Relaxed structures: VSe

In VSe, every V atom was replaced by Ti, Mn, Co or Ni. Each began in the structure of VSe, and the atoms and the lattice relaxed within its symmetry.

MnSe (Cmcm), spin-polarized, relaxed in PBEsol (VASP):
{"group": "Cmcm", "cell": {"a": 3.67, "b": 6.623, "c": 5.965}, "sites": [["Mn", "4a", 0, 0, 0], ["Se", "4c", 0, 0.3361, 0.25]]}

NiSe (Cmcm), held on the lattice of VSe, relaxed in PBEsol (VASP):
{"group": "Cmcm", "cell": {"a": 3.782, "b": 5.961, "c": 5.94}, "sites": [["Ni", "4a", 0, 0, 0], ["Se", "4c", 0, 0.3328, 0.75]]}
